Computed properties of Y6Zn4InGa (C2/m)

This crystal was built from Y3Zn2Ga (P-3m1) by replacing 50% of the Ga by Al in an ordered pattern, then replacing Al by In.

Our DFT code relaxed the cell in r2SCAN, with our DFT code's soft PAW datasets, plane waves to 500 eV, Gaussian smearing of 0.1 eV. A copy was also relaxed with PBEsol (our DFT code), the machine-learned potential PET-OMAD-S and BEEF-vdW (VASP).

Computing times, on virtual CPUs of a shared AMD EPYC server
Method | k-points | One run
r2SCAN (our DFT code) | 8×8×8 | 2.7 min on 2 CPUs
PBEsol (our DFT code) | 8×8×8 | 90 s on 2 CPUs
BEEF-vdW (VASP) | 8×8×8 | not given
PET-OMAD-S | n/a | under 1 s on 1 CPU
One run is the wall time to compute the 12-atom cell from scratch, at fixed geometry with those k-points, plus any analysis of its bands, orbitals and charges, which differs between methods.

BEEF-vdW is a GGA with nonlocal correlation for dispersion forces, fitted with surface chemistry in mind. The density of states is a broadened average over interpolated bands, and can be 20% or more from the value at the Fermi level itself.

The crystal is monoclinic (C2/m). Its primitive cell in extended XYZ format, in Å:
12
Lattice="5.0846 0 0 -2.5423 4.4079 6.256 2.5423 -4.4037 6.2531" pbc="T T T"
Zn 0 2.901 5.314
Zn 2.542 -1.426 5.231
Zn 5.085 -2.975 7.277
Zn 2.542 1.509 7.197
In 0 0.001 3.127
Ga 0 0.003 9.382
Y 2.542 -4.35 6.192
Y 5.085 -0.052 6.315
Y 2.542 -1.383 8.308
Y 0 2.85 8.295
Y 2.542 1.56 4.215
Y 2.542 1.389 10.456

At 0 K, r2SCAN finds no imaginary vibration at the zone centre.

Property | r2SCAN | PBEsol | PET-OMAD-S | BEEF-vdW
Formation energy (eV/atom) | −0.495 | −0.443 | −0.455 | −0.439
Volume per atom (Å³) | 23.35 | 22.52 | 22.47 | 23.72
Bulk modulus (GPa) | n/a | 68 | 61 | n/a
Density of states within 0.4 eV of E_F (states/eV per atom) | 0.66 | 0.78 | n/a | 0.80
Shear modulus (GPa) | n/a | 37 | 30 | n/a
Debye temperature from elasticity (K) | n/a | 291 | 262 | n/a

It has no band gap in r2SCAN, and the states at the Fermi level are mainly Y d.